Relaxed structures: LaAlO3

In LaAlO3, one Al atom in 8 was replaced by Ga, In or Sn. All runs used one cell of 40 atoms, in which the atoms and the lattice relaxed.

LaAlO3 (R-3c), relaxed in r2SCAN+D3(BJ):
{"group": "R-3c", "cell": {"a": 5.35, "c": 13.068}, "sites": [["Al", "6b", 0, 0, 0], ["La", "6a", 0, 0, 0.25], ["O", "18e", 0, 0.472, 0.75]]}

Ga substituting for Al in LaAlO3 (R-3c), 1 in 8, relaxed in r2SCAN:
{"group": "R-3", "cell": {"a": 10.779, "c": 13.143}, "sites": [["Al", "3b", 0, 0, 0.5], ["Al", "9d", 0, 0.5, 0.5], ["Al", "9e", 0, 0.5, 0], ["Ga", "3a", 0, 0, 0], ["La", "6c", 0, 0, 0.2498], ["La", "18f", 0.0021, 0.5008, 0.2501], ["O", "18f", 0.0016, 0.7332, 0.7478], ["O", "18f", 0.0022, 0.7688, 0.2484], ["O", "18f", 0.0639, 0.8938, 0.9149], ["O", "18f", 0.0687, 0.1666, 0.4169]]}

Ga substituting for Al in LaAlO3 (R-3c), 1 in 8, relaxed in PBEsol:
{"group": "R-3", "cell": {"a": 10.75, "c": 13.081}, "sites": [["Al", "3b", 0, 0, 0.5], ["Al", "9d", 0, 0.5, 0.5], ["Al", "9e", 0, 0.5, 0], ["Ga", "3a", 0, 0, 0], ["La", "6c", 0, 0, 0.2495], ["La", "18f", 0.0028, 0.501, 0.2502], ["O", "18f", 0.0024, 0.7311, 0.747], ["O", "18f", 0.0027, 0.7717, 0.2477], ["O", "18f", 0.0601, 0.89, 0.9148], ["O", "18f", 0.0671, 0.1666, 0.4169]]}

Ga substituting for Al in LaAlO3 (R-3c), 1 in 8, relaxed in r2SCAN+D3(BJ):
{"group": "R-3", "cell": {"a": 10.742, "c": 13.102}, "sites": [["Al", "3b", 0, 0, 0.5], ["Al", "9d", 0, 0.5, 0.5], ["Al", "9e", 0, 0.5, 0], ["Ga", "3a", 0, 0, 0], ["La", "6c", 0, 0, 0.2499], ["La", "18f", 0.002, 0.5008, 0.2501], ["O", "18f", 0.0016, 0.734, 0.7478], ["O", "18f", 0.0021, 0.768, 0.2484], ["O", "18f", 0.0648, 0.8946, 0.9149], ["O", "18f", 0.0694, 0.1666, 0.4168]]}

In substituting for Al in LaAlO3 (R-3c), 1 in 8, relaxed in r2SCAN:
{"group": "R-3", "cell": {"a": 10.886, "c": 13.246}, "sites": [["Al", "3b", 0, 0, 0.5], ["Al", "9d", 0, 0.5, 0.5], ["Al", "9e", 0, 0.5, 0], ["In", "3a", 0, 0, 0], ["La", "6c", 0, 0, 0.2507], ["La", "18f", 0.0082, 0.503, 0.2502], ["O", "18f", 0.0059, 0.7307, 0.7416], ["O", "18f", 0.0079, 0.7771, 0.2443], ["O", "18f", 0.0547, 0.8768, 0.9107], ["O", "18f", 0.0715, 0.1661, 0.4173]]}

In substituting for Al in LaAlO3 (R-3c), 1 in 8, relaxed in PBEsol:
{"group": "R-3", "cell": {"a": 10.854, "c": 13.181}, "sites": [["Al", "3b", 0, 0, 0.5], ["Al", "9d", 0, 0.5, 0.5], ["Al", "9e", 0, 0.5, 0], ["In", "3a", 0, 0, 0], ["La", "6c", 0, 0, 0.2501], ["La", "18f", 0.0092, 0.503, 0.2504], ["O", "18f", 0.0071, 0.7296, 0.7405], ["O", "18f", 0.0086, 0.7793, 0.2433], ["O", "18f", 0.051, 0.8733, 0.9106], ["O", "18f", 0.0712, 0.1662, 0.4173]]}

In substituting for Al in LaAlO3 (R-3c), 1 in 8, relaxed in r2SCAN+D3(BJ):
{"group": "R-3", "cell": {"a": 10.851, "c": 13.202}, "sites": [["Al", "3b", 0, 0, 0.5], ["Al", "9d", 0, 0.5, 0.5], ["Al", "9e", 0, 0.5, 0], ["In", "3a", 0, 0, 0], ["La", "6c", 0, 0, 0.2507], ["La", "18f", 0.0081, 0.503, 0.2501], ["O", "18f", 0.0058, 0.7311, 0.7417], ["O", "18f", 0.0079, 0.7766, 0.2443], ["O", "18f", 0.0551, 0.8772, 0.9108], ["O", "18f", 0.0719, 0.1661, 0.4173]]}

Sn substituting for Al in LaAlO3 (R-3c), 1 in 8, relaxed in r2SCAN:
{"group": "R-3", "cell": {"a": 10.847, "c": 13.244}, "sites": [["Al", "3b", 0, 0, 0.5], ["Al", "9d", 0, 0.5, 0.5], ["Al", "9e", 0, 0.5, 0], ["La", "6c", 0, 0, 0.2545], ["La", "18f", 0.0089, 0.5035, 0.2488], ["O", "18f", 0.0033, 0.7372, 0.7456], ["O", "18f", 0.0042, 0.7669, 0.2468], ["O", "18f", 0.0638, 0.8908, 0.9132], ["O", "18f", 0.0751, 0.1658, 0.4172], ["Sn", "3a", 0, 0, 0]]}

Sn substituting for Al in LaAlO3 (R-3c), 1 in 8, relaxed in PBEsol:
{"group": "R-3", "cell": {"a": 10.818, "c": 13.181}, "sites": [["Al", "3b", 0, 0, 0.5], ["Al", "9d", 0, 0.5, 0.5], ["Al", "9e", 0, 0.5, 0], ["La", "6c", 0, 0, 0.254], ["La", "18f", 0.0103, 0.5037, 0.2491], ["O", "18f", 0.0047, 0.735, 0.7443], ["O", "18f", 0.0051, 0.7704, 0.2457], ["O", "18f", 0.0582, 0.8851, 0.913], ["O", "18f", 0.0742, 0.1659, 0.4172], ["Sn", "3a", 0, 0, 0]]}

Sn substituting for Al in LaAlO3 (R-3c), 1 in 8, relaxed in r2SCAN+D3(BJ):
{"group": "R-3", "cell": {"a": 10.81, "c": 13.202}, "sites": [["Al", "3b", 0, 0, 0.5], ["Al", "9d", 0, 0.5, 0.5], ["Al", "9e", 0, 0.5, 0], ["La", "6c", 0, 0, 0.2544], ["La", "18f", 0.0088, 0.5035, 0.2488], ["O", "18f", 0.0031, 0.7379, 0.7458], ["O", "18f", 0.004, 0.766, 0.247], ["O", "18f", 0.0649, 0.8918, 0.9132], ["O", "18f", 0.0756, 0.1658, 0.4172], ["Sn", "3a", 0, 0, 0]]}
